Relaxed structures: TiNbV2N4

Biaxial strain was applied to TiNbV2N4 in the (0001) plane. Positive strain is tensile. The atoms and the rest of the lattice relaxed, so that the only stress is the imposed one.

TiNbV2N4 (P3m1), -1.5% biaxial strain in the (0001) plane, relaxed in PBEsol (VASP):
{"group": "P3m1", "cell": {"a": 3.416, "c": 8.322}, "sites": [["N", "1a", 0, 0, 0.4675], ["N", "1a", 0, 0, 0.973], ["N", "1c", "2/3", "1/3", 0.2305], ["N", "1c", "2/3", "1/3", 0.7137], ["Nb", "1c", "2/3", "1/3", 0.9768], ["Ti", "1a", 0, 0, 0.7116], ["V", "1a", 0, 0, 0.2295], ["V", "1c", "2/3", "1/3", 0.4674]]}

TiNbV2N4 (P3m1), -3% biaxial strain in the (0001) plane, relaxed in PBEsol (VASP):
{"group": "P3m1", "cell": {"a": 3.364, "c": 8.377}, "sites": [["N", "1a", 0, 0, 0.4674], ["N", "1a", 0, 0, 0.9726], ["N", "1c", "2/3", "1/3", 0.2306], ["N", "1c", "2/3", "1/3", 0.7138], ["Nb", "1c", "2/3", "1/3", 0.9773], ["Ti", "1a", 0, 0, 0.7111], ["V", "1a", 0, 0, 0.2298], ["V", "1c", "2/3", "1/3", 0.4673]]}

TiNbV2N4 (P3m1), -4.5% biaxial strain in the (0001) plane, relaxed in PBEsol (VASP):
{"group": "P3m1", "cell": {"a": 3.312, "c": 9.033}, "sites": [["N", "1a", 0, 0, 0.4689], ["N", "1a", 0, 0, 0.9313], ["N", "1c", "2/3", "1/3", 0.2391], ["N", "1c", "2/3", "1/3", 0.6992], ["Nb", "1c", "2/3", "1/3", 0.0112], ["Ti", "1a", 0, 0, 0.6986], ["V", "1a", 0, 0, 0.2547], ["V", "1c", "2/3", "1/3", 0.4669]]}

TiNbV2N4 (P3m1), -4.5% biaxial strain in the (0001) plane, other dimensions held, relaxed in PBEsol (VASP):
{"group": "P3m1", "cell": {"a": 3.312, "c": 8.272}, "sites": [["N", "1a", 0, 0, 0.4675], ["N", "1a", 0, 0, 0.9722], ["N", "1c", "2/3", "1/3", 0.2309], ["N", "1c", "2/3", "1/3", 0.7139], ["Nb", "1c", "2/3", "1/3", 0.9768], ["Ti", "1a", 0, 0, 0.7118], ["V", "1a", 0, 0, 0.2289], ["V", "1c", "2/3", "1/3", 0.468]]}
